Bi3RuFe2O9 (P-3m1)

The starting structure is that of BiFeO3 (R-3m), with 1/3 of the Fe replaced by Ru in one ordered arrangement.

We optimised the atoms and lattice with plane-wave r2SCAN in our DFT code, keeping the symmetry. For comparison we relaxed it with PBEsol (our DFT code).

Computing times, on virtual CPUs of a shared AMD EPYC server
Method | k-points | One run
r2SCAN (our DFT code) | 6×6×4 | 1.9 min on 1 CPU
r2SCAN (GPAW) | 6×6×4 | not given
PBEsol (our DFT code) | 6×6×4 | 56 s on 1 CPU
r2SCAN (our DFT code, second run) | 6×6×4 | 71 s on 1 CPU
HSE06 (VASP) | 4×4×3 | not given
One run is the wall time to compute the 15-atom cell from scratch, at fixed geometry with those k-points, plus any analysis of its bands, orbitals and charges, which differs between methods.

A machine-learned potential finds that this structure, once disturbed, distorts and gains at least 120 meV per atom. r2SCAN tends to overstate a metal's moments. The density of states is a broadened average over interpolated bands, and can be 20% or more from the value at the Fermi level itself. Bulk Bi3RuFe2O9 was computed with parallel spins. At its relaxed geometry under PBEsol, one antiparallel start ends about 30 meV per magnetic atom higher, and no other order was tried. That test may not hold for r2SCAN, which finds much larger moments.

The crystal is trigonal (P-3m1). Its primitive cell in fractional coordinates:
a, b, c = 5.579, 5.579, 6.935 Å; α, β, γ = 90°, 90°, 120°
O 0.3119 0.1559 0.1831
O 0.8441 0.1559 0.1831
O 0.8441 0.6881 0.1831
O 0 0.5 0.5
O 0.5 0.5 0.5
O 0.5 0 0.5
O 0.6881 0.8441 0.8169
O 0.1559 0.8441 0.8169
O 0.1559 0.3119 0.8169
Fe 0.6667 0.3333 0.2962
Fe 0.3333 0.6667 0.7038
Ru 0 0 0
Bi 0.6667 0.3333 0.7462
Bi 0.3333 0.6667 0.2538
Bi 0 0 0.5

At 0 K, PBEsol finds it unstable, with imaginary vibration at the zone centre (down to 653i cm⁻¹).

Property | r2SCAN | PBEsol
Formation energy (eV/atom) | −1.153 | n/a
Spin moment per atom (μB) | 0.73 | 0.48
Volume per atom (Å³) | 12.46 | n/a
Density of states within 0.4 eV of E_F (states/eV per atom) | 0.27 | 0.59

It has no band gap in r2SCAN, and the states at the Fermi level are mainly Ru d and Fe d. The hybrid HSE03 in our DFT code has no result, as its electronic state failed the program's own checks. The hybrid HSE06 in our DFT code has no result, as its electronic state failed the program's own checks.